Relaxed structures: Pb5SnS5Te

One point defect at a time was put into Pb5SnS5Te: Pb vacancy (site 1 of 5); Pb interstitial. The perfect cell has 36 atoms. Its lattice was held, and the atoms relaxed.

Pb5SnS5Te (Cm), relaxed in r2SCAN+rVV10:
{"group": "Cm", "cell": {"a": 14.663, "b": 4.155, "c": 12.735, "beta": 122.69}, "sites": [["Pb", "2a", 0.0441, 0.5, 0.6744], ["Pb", "2a", 0.1323, 0, 0.0076], ["Pb", "2a", 0.2376, 0, 0.3557], ["Pb", "2a", 0.3017, 0.5, 0.6793], ["Pb", "2a", 0.3585, 0.5, 0.9907], ["S", "2a", 0.1208, 0, 0.4719], ["S", "2a", 0.1862, 0, 0.8327], ["S", "2a", 0.2841, 0.5, 0.1405], ["S", "2a", 0.3661, 0.5, 0.5182], ["S", "2a", 0.451, 0, 0.8088], ["Sn", "2a", 0.4826, 0, 0.3534], ["Te", "2a", 0.0351, 0.5, 0.1666]]}

Pb5SnS5Te (Cm), relaxed in rVV10:
{"group": "Cm", "cell": {"a": 14.897, "b": 4.227, "c": 12.909, "beta": 122.95}, "sites": [["Pb", "2a", 0.043, 0.5, 0.6739], ["Pb", "2a", 0.1326, 0, 0.0068], ["Pb", "2a", 0.2341, 0, 0.3569], ["Pb", "2a", 0.3013, 0.5, 0.6777], ["Pb", "2a", 0.357, 0.5, 0.99], ["S", "2a", 0.1201, 0, 0.4748], ["S", "2a", 0.1883, 0, 0.8318], ["S", "2a", 0.2869, 0.5, 0.1454], ["S", "2a", 0.3685, 0.5, 0.5181], ["S", "2a", 0.4524, 0, 0.8121], ["Sn", "2a", 0.4786, 0, 0.3483], ["Te", "2a", 0.0372, 0.5, 0.1642]]}

A neutral Pb vacancy (site 1 of 5) in Pb5SnS5Te (Cm), 36-atom cell, relaxed in r2SCAN+rVV10:
35
Lattice="-7.3306 -6.2331 -0.1236 -7.3306 6.2331 -0.1236 -0.2729 6.2331 -10.7238" pbc="T T T"
Pb -9.516 8.305 -10.776
Pb -5.526 4.307 -10.654
Pb -13.024 6.333 -10.709
S -11.513 4.131 -9.198
S -4.089 6.219 -9.141
S -4.304 2.202 -8.954
S -8.35 6.299 -8.999
S -8.142 2.072 -8.776
S -8.146 10.361 -8.749
Pb -10.506 2.043 -7.487
Pb -6.874 8.316 -7.506
Pb -6.948 -0.022 -7.376
Pb -6.916 4.041 -7.3
Pb -3.23 4.304 -7.348
Pb -10.523 6.236 -7.334
S -9.125 4.191 -5.769
S -8.882 8.174 -5.767
S -9.041 -0.012 -5.701
S -12.924 3.972 -5.33
S -5.899 2.183 -5.24
S -5.525 5.875 -4.914
Pb -8.113 -2.16 -4.019
Pb -8.452 2.023 -3.966
Pb -8.234 6.219 -3.892
Sn -4.399 -0.456 -3.721
Sn -11.781 2.082 -3.598
Sn -5.182 3.853 -3.597
S -3.297 2.797 -2.471
Te -6.69 0.086 -2.002
S -10.737 4.103 -2.028
Te -6.825 -4.179 -1.842
S -10.575 0.143 -1.575
Te -6.952 4.141 -1.529
Pb -9.127 -1.828 -0.203
Pb -4.879 2.07 -0.235

A neutral Pb vacancy (site 1 of 5) in Pb5SnS5Te (Cm), 36-atom cell, relaxed in rVV10:
35
Lattice="-7.4477 -6.34 -0.1144 -7.4477 6.34 -0.1144 -0.2618 6.34 -10.8384" pbc="T T T"
Pb -9.662 8.445 -10.88
Pb -5.561 4.364 -10.782
Pb -13.21 6.432 -10.808
S -11.722 4.204 -9.281
S -4.256 6.342 -9.151
S -8.445 6.384 -9.075
S -4.371 2.217 -9.015
S -8.282 2.129 -8.905
S -8.281 10.562 -8.878
Pb -6.969 8.494 -7.581
Pb -10.658 2.108 -7.533
Pb -7.079 -0.009 -7.445
Pb -7.035 4.134 -7.393
Pb -3.262 4.363 -7.395
Pb -10.676 6.349 -7.408
S -9.271 4.257 -5.792
S -9.038 8.322 -5.823
S -9.222 -0.001 -5.741
S -13.126 4.072 -5.43
S -5.95 2.191 -5.284
S -5.584 5.958 -4.982
Pb -8.225 -2.192 -4.068
Pb -8.535 2.063 -3.99
Pb -8.325 6.324 -3.922
Sn -4.478 -0.43 -3.776
Sn -11.98 2.098 -3.599
Sn -5.227 3.909 -3.619
S -3.288 2.829 -2.504
Te -6.812 0.076 -1.971
S -10.85 4.175 -2.04
Te -6.986 -4.241 -1.819
S -10.744 0.15 -1.615
Te -7.06 4.191 -1.524
Pb -9.272 -1.885 -0.189
Pb -4.907 2.073 -0.216

A neutral Pb interstitial in Pb5SnS5Te (Cm), 36-atom cell, relaxed in r2SCAN+rVV10:
37
Lattice="-7.3306 -6.2331 -0.1236 -7.3306 6.2331 -0.1236 -0.2729 6.2331 -10.7238" pbc="T T T"
Pb -9.313 4.12 -10.657
Pb -12.889 6.174 -10.664
Pb -9.392 8.289 -10.718
Pb -5.649 4.127 -10.619
Pb -2.06 6.145 -10.599
Pb -5.547 8.314 -10.554
S -4.343 2.099 -9.086
S -4.346 6.139 -9.069
S -11.57 4.128 -9.05
S -8.454 1.834 -8.82
S -8.455 6.405 -8.816
S -8.454 10.328 -8.808
Pb -7.036 4.113 -7.381
Pb -7.029 -0.094 -7.272
Pb -10.642 2.011 -7.264
Pb -10.657 6.24 -7.269
Pb -7.013 8.297 -7.3
Pb -3.327 4.138 -7.167
S -9.286 4.13 -5.838
S -9.234 -0.086 -5.657
S -6.18 2.092 -5.683
S -6.119 6.118 -5.64
S -1.864 2.095 -5.535
S -13.241 4.101 -5.37
Pb -8.246 2.106 -3.97
Pb -8.232 6.156 -3.969
Pb -8.239 -2.083 -3.805
Sn -11.752 2.252 -3.73
Pb -4.233 2.529 -3.734
Sn -4.326 5.549 -3.668
Sn -4.404 -0.617 -3.625
Te -6.539 4.136 -2.078
Te -6.721 -4.258 -1.954
Te -6.671 0.05 -1.982
S -10.645 4.084 -1.822
S -10.384 -0.119 -1.39
S -3.025 2.093 -1.211

A neutral Pb interstitial in Pb5SnS5Te (Cm), 36-atom cell, relaxed in rVV10:
37
Lattice="-7.4477 -6.34 -0.1144 -7.4477 6.34 -0.1144 -0.2618 6.34 -10.8384" pbc="T T T"
Pb -9.454 4.18 -10.758
Pb -13.074 6.263 -10.776
Pb -9.535 8.437 -10.833
Pb -5.716 4.19 -10.711
Pb -2.083 6.232 -10.719
Pb -5.622 8.449 -10.664
S -4.415 2.123 -9.15
S -11.781 4.19 -9.117
S -4.414 6.239 -9.135
S -8.563 1.871 -8.915
S -8.56 6.491 -8.916
S -8.554 10.501 -8.914
Pb -7.159 4.172 -7.442
Pb -7.108 8.437 -7.367
Pb -7.136 -0.109 -7.345
Pb -10.798 2.029 -7.344
Pb -3.36 4.187 -7.255
Pb -10.804 6.345 -7.345
S -9.457 4.191 -5.841
S -9.408 -0.091 -5.68
S -6.253 2.104 -5.74
S -6.196 6.225 -5.714
S -1.904 2.115 -5.588
S -13.433 4.179 -5.449
Pb -8.352 2.134 -3.992
Pb -8.334 6.246 -4
Pb -8.349 -2.143 -3.847
Pb -4.289 2.629 -3.769
Sn -11.952 2.387 -3.741
Sn -4.332 5.709 -3.744
Sn -4.49 -0.55 -3.642
Te -6.664 4.194 -2.064
Te -6.82 0.034 -1.956
Te -6.849 -4.337 -1.937
S -10.779 4.172 -1.812
S -10.531 -0.118 -1.403
S -3.065 2.111 -1.239
